Relaxed structures: Cu5Au

In Cu5Au, a fraction x of the Au atoms was replaced by Ag. Every composition used one cell of 12 atoms with 2 of these sites, and the atoms and the lattice relaxed.

Cu5Au (P2/m), relaxed in r2SCAN (our DFT code):
{"group": "P2/m", "cell": {"a": 3.687, "b": 3.692, "c": 5.807, "beta": 108.25}, "sites": [["Au", "1e", 0.5, 0.5, 0], ["Cu", "1a", 0, 0, 0], ["Cu", "2m", 0.3271, 0, 0.6552], ["Cu", "2n", 0.1724, 0.5, 0.345]]}

Cu5Au (P2/m), relaxed in PBEsol (our DFT code):
{"group": "P2/m", "cell": {"a": 3.669, "b": 3.672, "c": 5.782, "beta": 108.27}, "sites": [["Au", "1e", 0.5, 0.5, 0], ["Cu", "1a", 0, 0, 0], ["Cu", "2m", 0.3275, 0, 0.6559], ["Cu", "2n", 0.1722, 0.5, 0.3445]]}

Cu5Au (P2/m), relaxed in N12 (VASP):
{"group": "P2/m", "cell": {"a": 3.695, "b": 3.721, "c": 5.797, "beta": 108.31}, "sites": [["Au", "1e", 0.5, 0.5, 0], ["Cu", "1a", 0, 0, 0], ["Cu", "2m", 0.3276, 0, 0.656], ["Cu", "2n", 0.1722, 0.5, 0.3449]]}

Cu5Au (P2/m), relaxed in r2SCAN+SOC (our DFT code):
{"group": "P2/m", "cell": {"a": 3.681, "b": 3.691, "c": 5.804, "beta": 108.24}, "sites": [["Au", "1e", 0.5, 0.5, 0], ["Cu", "1a", 0, 0, 0], ["Cu", "2m", 0.3274, 0, 0.6557], ["Cu", "2n", 0.1723, 0.5, 0.3447]]}

Cu5Au (P2/m), relaxed in HSE06 (our DFT code):
{"group": "P2/m", "cell": {"a": 3.736, "b": 3.752, "c": 5.848, "beta": 108.29}, "sites": [["Au", "1e", 0.5, 0.5, 0], ["Cu", "1a", 0, 0, 0], ["Cu", "2m", 0.3283, 0, 0.6576], ["Cu", "2n", 0.1716, 0.5, 0.3437]]}

Cu10AgAu (C2/m), relaxed in PBEsol (our DFT code):
{"group": "C2/m", "cell": {"a": 7.354, "b": 7.36, "c": 5.744, "beta": 108.49}, "sites": [["Ag", "2a", 0, 0, 0], ["Au", "2b", 0, 0.5, 0], ["Cu", "4e", 0.25, 0.25, 0], ["Cu", "4i", 0.1635, 0, 0.654], ["Cu", "4i", 0.1643, 0.5, 0.6569], ["Cu", "8j", 0.0862, 0.2501, 0.3443]]}

Cu10AgAu (C2/m), relaxed in N12 (VASP):
{"group": "C2/m", "cell": {"a": 7.405, "b": 7.442, "c": 5.779, "beta": 108.41}, "sites": [["Ag", "2a", 0, 0, 0], ["Au", "2b", 0, 0.5, 0], ["Cu", "4e", 0.25, 0.25, 0], ["Cu", "4i", 0.1637, 0, 0.6534], ["Cu", "4i", 0.1642, 0.5, 0.6567], ["Cu", "8j", 0.0863, 0.2502, 0.3444]]}

Cu10AgAu (C2/m), relaxed in r2SCAN+SOC (our DFT code):
{"group": "C2/m", "cell": {"a": 7.373, "b": 7.398, "c": 5.777, "beta": 108.4}, "sites": [["Ag", "2a", 0, 0, 0], ["Au", "2b", 0, 0.5, 0], ["Cu", "4e", 0.25, 0.25, 0], ["Cu", "4i", 0.1636, 0, 0.6531], ["Cu", "4i", 0.164, 0.5, 0.657], ["Cu", "8j", 0.0863, 0.2504, 0.3447]]}

Cu10AgAu (C2/m), relaxed in HSE06 (our DFT code):
{"group": "C2/m", "cell": {"a": 7.48, "b": 7.515, "c": 5.835, "beta": 108.33}, "sites": [["Ag", "2a", 0, 0, 0], ["Au", "2b", 0, 0.5, 0], ["Cu", "4e", 0.25, 0.25, 0], ["Cu", "4i", 0.164, 0, 0.654], ["Cu", "4i", 0.1641, 0.5, 0.6579], ["Cu", "8j", 0.086, 0.2505, 0.3431]]}

Cu5Ag (P2/m), relaxed in r2SCAN (our DFT code):
{"group": "P2/m", "cell": {"a": 3.701, "b": 3.701, "c": 5.747, "beta": 108.55}, "sites": [["Ag", "1e", 0.5, 0.5, 0], ["Cu", "1a", 0, 0, 0], ["Cu", "2m", 0.3272, 0, 0.655], ["Cu", "2n", 0.1725, 0.5, 0.3451]]}

Cu5Ag (P2/m), relaxed in PBEsol (our DFT code):
{"group": "P2/m", "cell": {"a": 3.683, "b": 3.679, "c": 5.721, "beta": 108.56}, "sites": [["Ag", "1e", 0.5, 0.5, 0], ["Cu", "1a", 0, 0, 0], ["Cu", "2m", 0.3276, 0, 0.6557], ["Cu", "2n", 0.1722, 0.5, 0.3444]]}

Cu5Ag (P2/m), relaxed in N12 (VASP):
{"group": "P2/m", "cell": {"a": 3.706, "b": 3.717, "c": 5.775, "beta": 108.41}, "sites": [["Ag", "1e", 0.5, 0.5, 0], ["Cu", "1a", 0, 0, 0], ["Cu", "2m", 0.3274, 0, 0.6554], ["Cu", "2n", 0.1723, 0.5, 0.345]]}

Cu5Ag (P2/m), relaxed in HSE06 (our DFT code):
{"group": "P2/m", "cell": {"a": 3.746, "b": 3.754, "c": 5.836, "beta": 108.33}, "sites": [["Ag", "1e", 0.5, 0.5, 0], ["Cu", "1a", 0, 0, 0], ["Cu", "2m", 0.3276, 0, 0.6563], ["Cu", "2n", 0.1721, 0.5, 0.3442]]}
